Relaxed structures: Ca2PtPd

Films of Ca2PtPd with (110) faces were cut to different thicknesses. Each has the bulk's composition, and bare surfaces. The in-plane lattice was held at the bulk's, and all atoms relaxed.

Ca2PtPd (Fm-3m), relaxed in optB88-vdW (CP2K):
{"group": "Fm-3m", "cell": {"a": 7.003}, "sites": [["Ca", "8c", 0.25, 0.25, 0.25], ["Pd", "4a", 0, 0, 0], ["Pt", "4b", 0, 0, 0.5]]}

The (110) surface of Ca2PtPd (Fm-3m), 4.9 Å film, relaxed in r2SCAN (our DFT code):
8
Lattice="4.9171 0 0 0 6.9539 0 0 0 15.4342" pbc="T T F"
Ca 0 1.722 6.337
Ca 0 5.232 6.337
Pd 2.459 3.477 6.833
Pt 2.459 0 6.859
Pd 0 0 8.602
Pt 0 3.477 8.576
Ca 2.459 1.755 9.098
Ca 2.459 5.199 9.098

The (110) surface of Ca2PtPd (Fm-3m), 4.9 Å film, relaxed in PBEsol (our DFT code):
8
Lattice="4.8686 0 0 0 6.8853 0 0 0 15.4342" pbc="T T F"
Ca 0 1.706 6.323
Ca 0 5.18 6.323
Pt 2.434 0 6.893
Pd 2.434 3.443 6.876
Pt 0 3.443 8.541
Pd 0 0 8.558
Ca 2.434 1.737 9.111
Ca 2.434 5.148 9.111

The (110) surface of Ca2PtPd (Fm-3m), 4.9 Å film, relaxed in r2SCAN+SOC (our DFT code):
8
Lattice="4.9137 0 0 0 6.949 0 0 0 15.4342" pbc="T T F"
Ca 0 1.719 6.327
Ca 0 5.23 6.327
Pd 2.457 3.475 6.848
Pt 2.457 0 6.869
Pd 0 0 8.587
Pt 0 3.475 8.565
Ca 2.457 1.755 9.107
Ca 2.457 5.194 9.107

The (110) surface of Ca2PtPd (Fm-3m), 4.9 Å film, relaxed in optB88-vdW (CP2K):
8
Lattice="4.9514 0 0 0 7.0024 0 0 0 15.4342" pbc="T T F"
Ca 0 1.734 6.327
Ca 0 5.268 6.327
Pt 2.476 0 6.811
Pd 2.476 3.501 6.772
Pt 0 3.501 8.623
Pd 0 0 8.662
Ca 2.476 1.767 9.107
Ca 2.476 5.235 9.107

The (110) surface of Ca2PtPd (Fm-3m), 7.3 Å film, relaxed in r2SCAN (our DFT code):
12
Lattice="4.9171 0 0 0 6.9539 0 0 0 17.8683" pbc="T T F"
Ca 0 1.721 6.426
Ca 0 5.233 6.426
Pt 2.459 0 6.632
Pd 2.459 3.477 6.664
Pd 0 0 8.934
Ca 2.459 1.729 8.934
Pt 0 3.477 8.934
Ca 2.459 5.225 8.934
Pt 2.459 0 11.236
Pd 2.459 3.477 11.204
Ca 0 1.721 11.442
Ca 0 5.233 11.442

The (110) surface of Ca2PtPd (Fm-3m), 7.3 Å film, relaxed in PBEsol (our DFT code):
12
Lattice="4.8686 0 0 0 6.8853 0 0 0 17.8683" pbc="T T F"
Ca 0 1.705 6.437
Ca 0 5.181 6.437
Pt 2.434 0 6.657
Pd 2.434 3.443 6.703
Pd 0 0 8.934
Ca 2.434 1.708 8.934
Pt 0 3.443 8.934
Ca 2.434 5.177 8.934
Pt 2.434 0 11.211
Pd 2.434 3.443 11.165
Ca 0 1.705 11.431
Ca 0 5.181 11.431

The (110) surface of Ca2PtPd (Fm-3m), 7.3 Å film, relaxed in r2SCAN+SOC (our DFT code):
12
Lattice="4.9137 0 0 0 6.949 0 0 0 17.8683" pbc="T T F"
Ca 0 1.719 6.421
Ca 0 5.23 6.421
Pt 2.457 0 6.633
Pd 2.457 3.475 6.67
Pd 0 0 8.934
Ca 2.457 1.727 8.934
Pt 0 3.475 8.934
Ca 2.457 5.222 8.934
Pt 2.457 0 11.235
Pd 2.457 3.475 11.199
Ca 0 1.719 11.448
Ca 0 5.23 11.448

The (110) surface of Ca2PtPd (Fm-3m), 7.3 Å film, relaxed in optB88-vdW (CP2K):
12
Lattice="4.9514 0 0 0 7.0024 0 0 0 17.8683" pbc="T T F"
Ca 0 1.736 6.397
Ca 0 5.266 6.397
Pt 2.476 0 6.597
Pd 2.476 3.501 6.608
Pd 0 0 8.934
Ca 2.476 1.744 8.934
Pt 0 3.501 8.934
Ca 2.476 5.258 8.934
Pt 2.476 0 11.272
Pd 2.476 3.501 11.261
Ca 0 1.736 11.471
Ca 0 5.266 11.471

The (110) surface of Ca2PtPd (Fm-3m), 9.7 Å film, relaxed in r2SCAN (our DFT code):
16
Lattice="4.9171 0 0 0 6.9539 0 0 0 20.3025" pbc="T T F"
Ca 0 1.72 6.347
Ca 0 5.234 6.347
Pt 2.459 0 6.712
Pd 2.459 3.477 6.731
Pd 0 0 8.717
Pt 0 3.477 8.719
Ca 2.459 1.732 9.008
Ca 2.459 5.222 9.008
Ca 0 1.745 11.295
Ca 0 5.209 11.295
Pt 2.459 0 11.583
Pd 2.459 3.477 11.586
Pd 0 0 13.571
Pt 0 3.477 13.59
Ca 2.459 1.757 13.956
Ca 2.459 5.197 13.956

The (110) surface of Ca2PtPd (Fm-3m), 9.7 Å film, relaxed in PBEsol (our DFT code):
16
Lattice="4.8686 0 0 0 6.8853 0 0 0 20.3025" pbc="T T F"
Ca 0 1.704 6.357
Ca 0 5.181 6.357
Pt 2.434 0 6.759
Pd 2.434 3.443 6.788
Pd 0 0 8.695
Pt 0 3.443 8.703
Ca 2.434 1.713 9.034
Ca 2.434 5.172 9.034
Ca 0 1.729 11.269
Ca 0 5.156 11.269
Pt 2.434 0 11.599
Pd 2.434 3.443 11.607
Pd 0 0 13.515
Pt 0 3.443 13.543
Ca 2.434 1.738 13.946
Ca 2.434 5.147 13.946

The (110) surface of Ca2PtPd (Fm-3m), 9.7 Å film, relaxed in r2SCAN+SOC (our DFT code):
16
Lattice="4.9137 0 0 0 6.949 0 0 0 20.3025" pbc="T T F"
Ca 0 1.718 6.337
Ca 0 5.231 6.337
Pt 2.457 0 6.718
Pd 2.457 3.475 6.743
Pd 0 0 8.702
Pt 0 3.475 8.71
Ca 2.457 1.73 9.013
Ca 2.457 5.219 9.013
Ca 0 1.744 11.29
Ca 0 5.205 11.29
Pt 2.457 0 11.593
Pd 2.457 3.475 11.601
Pd 0 0 13.559
Pt 0 3.475 13.585
Ca 2.457 1.757 13.965
Ca 2.457 5.192 13.965

The (110) surface of Ca2PtPd (Fm-3m), 9.7 Å film, relaxed in optB88-vdW (CP2K):
16
Lattice="4.9514 0 0 0 7.0024 0 0 0 20.3025" pbc="T T F"
Ca 0 1.733 6.327
Ca 0 5.269 6.327
Pt 2.476 0 6.641
Pd 2.476 3.501 6.651
Pd 0 0 8.77
Pt 0 3.501 8.757
Ca 2.476 1.744 8.98
Ca 2.476 5.258 8.98
Ca 0 1.757 11.322
Ca 0 5.246 11.322
Pt 2.476 0 11.545
Pd 2.476 3.501 11.532
Pd 0 0 13.651
Pt 0 3.501 13.662
Ca 2.476 1.768 13.975
Ca 2.476 5.234 13.975
